Relaxed structures: YAgSe2

In YAgSe2, every Se atom was replaced by S or Te. Each began in the structure of YAgSe2, and the atoms and the lattice relaxed within its symmetry.

YAgSe2 (P212121), relaxed in vdW-DF2 (VASP):
{"group": "P2_12_12_1", "cell": {"a": 4.359, "b": 7.129, "c": 14.178}, "sites": [["Ag", "4a", 0.0027, 0.2058, 0.3802], ["Se", "4a", 0.2359, 0.588, 0.7268], ["Se", "4a", 0.2394, 0.978, 0.5281], ["Y", "4a", 0.2377, 0.71, 0.3698]]}

YAgSe2 (P212121), relaxed in r2SCAN+D3(BJ)-ATM+SOC (our DFT code):
{"group": "P2_12_12_1", "cell": {"a": 4.219, "b": 6.775, "c": 13.736}, "sites": [["Ag", "4a", 0.0043, 0.2058, 0.3733], ["Se", "4a", 0.2256, 0.5897, 0.7262], ["Se", "4a", 0.2311, 0.9931, 0.5257], ["Y", "4a", 0.2256, 0.7057, 0.3728]]}

YAgS2 (P212121), relaxed in r2SCAN+D3(BJ)-ATM+SOC (our DFT code):
{"group": "P2_12_12_1", "cell": {"a": 4.06, "b": 6.555, "c": 13.175}, "sites": [["Ag", "4a", 0.0111, 0.701, 0.1193], ["S", "4a", 0.2437, 0.5949, 0.7275], ["S", "4a", 0.2473, 0.9845, 0.5257], ["Y", "4a", 0.2453, 0.7048, 0.3704]]}

YAgTe2 (P212121), relaxed in PBEsol (our DFT code):
{"group": "P2_12_12_1", "cell": {"a": 4.564, "b": 6.92, "c": 14.315}, "sites": [["Ag", "4a", 0.0113, 0.2129, 0.3604], ["Te", "4a", 0.1941, 0.582, 0.7233], ["Te", "4a", 0.2026, 0.0173, 0.5259], ["Y", "4a", 0.1902, 0.7048, 0.3778]]}

YAgTe2 (P212121), relaxed in vdW-DF2 (VASP):
{"group": "P2_12_12_1", "cell": {"a": 4.702, "b": 7.476, "c": 15.156}, "sites": [["Ag", "4a", 0.0137, 0.2073, 0.3707], ["Te", "4a", 0.2234, 0.5866, 0.7248], ["Te", "4a", 0.2281, 0.9942, 0.5271], ["Y", "4a", 0.2235, 0.7071, 0.3739]]}

YAgTe2 (P212121), relaxed in r2SCAN+D3(BJ)-ATM+SOC (our DFT code):
{"group": "P2_12_12_1", "cell": {"a": 4.552, "b": 7.103, "c": 14.593}, "sites": [["Ag", "4a", 0.0139, 0.2113, 0.3646], ["Te", "4a", 0.2102, 0.5835, 0.7237], ["Te", "4a", 0.2163, 0.0091, 0.5256], ["Y", "4a", 0.2083, 0.7054, 0.3766]]}

YAgS2 (P212121), held on the lattice of YAgSe2, relaxed in r2SCAN (our DFT code):
{"group": "P2_12_12_1", "cell": {"a": 4.245, "b": 6.82, "c": 13.782}, "sites": [["Ag", "4a", 0.1884, 0.3058, 0.5735], ["S", "4a", 0.244, 0.0482, 0.0392], ["S", "4a", 0.2496, 0.5378, 0.7128], ["Y", "4a", 0.2473, 0.2566, 0.8626]]}

YAgS2 (P212121), held on the lattice of YAgSe2, relaxed in PBEsol (our DFT code):
{"group": "P2_12_12_1", "cell": {"a": 4.222, "b": 6.611, "c": 13.584}, "sites": [["Ag", "4a", 0.1592, 0.3242, 0.5662], ["S", "4a", 0.2411, 0.042, 0.0404], ["S", "4a", 0.2474, 0.4626, 0.2134], ["Y", "4a", 0.2448, 0.2522, 0.8631]]}

YAgS2 (P212121), held on the lattice of YAgSe2, relaxed in r2SCAN+D3(BJ)-ATM+SOC (our DFT code):
{"group": "P2_12_12_1", "cell": {"a": 4.219, "b": 6.775, "c": 13.736}, "sites": [["Ag", "4a", 0.1729, 0.3116, 0.5717], ["S", "4a", 0.2431, 0.0456, 0.0388], ["S", "4a", 0.2496, 0.4604, 0.2136], ["Y", "4a", 0.2468, 0.2578, 0.8624]]}
